Relaxed structures: Ba2PrSbO6

One point defect at a time was put into Ba2PrSbO6: O vacancy; Pr vacancy. The perfect cell has 40 atoms. Its lattice was held, and the atoms relaxed.

A neutral Pr vacancy in Ba2PrSbO6 (R-3), 40-atom cell, spin-polarized, relaxed in PBEsol (our DFT code):
{"group": "R-3", "cell": {"a": 12.109, "c": 14.684}, "sites": [["Ba", "6c", 0, 0, 0.2319], ["Ba", "18f", 0.0243, 0.5128, 0.7437], ["O", "18f", 0.0032, 0.2627, 0.756], ["O", "18f", 0.009, 0.7659, 0.7502], ["O", "18f", 0.0601, 0.9023, 0.4201], ["O", "18f", 0.0864, 0.1835, 0.9095], ["Pr", "9e", 0, 0.5, 0], ["Sb", "3b", 0, 0, 0.5], ["Sb", "9d", 0, 0.5, 0.5]]}

A neutral Pr vacancy in Ba2PrSbO6 (R-3), 40-atom cell, spin-polarized, relaxed in r2SCAN (VASP):
{"group": "R-3", "cell": {"a": 12.16, "c": 14.795}, "sites": [["Ba", "6c", 0, 0, 0.2321], ["Ba", "18f", 0.024, 0.5124, 0.744], ["O", "18f", 0.0057, 0.2571, 0.7548], ["O", "18f", 0.0083, 0.7586, 0.7522], ["O", "18f", 0.0706, 0.9132, 0.4209], ["O", "18f", 0.0903, 0.1842, 0.9086], ["Pr", "9e", 0, 0.5, 0], ["Sb", "3b", 0, 0, 0.5], ["Sb", "9d", 0, 0.5, 0.5]]}
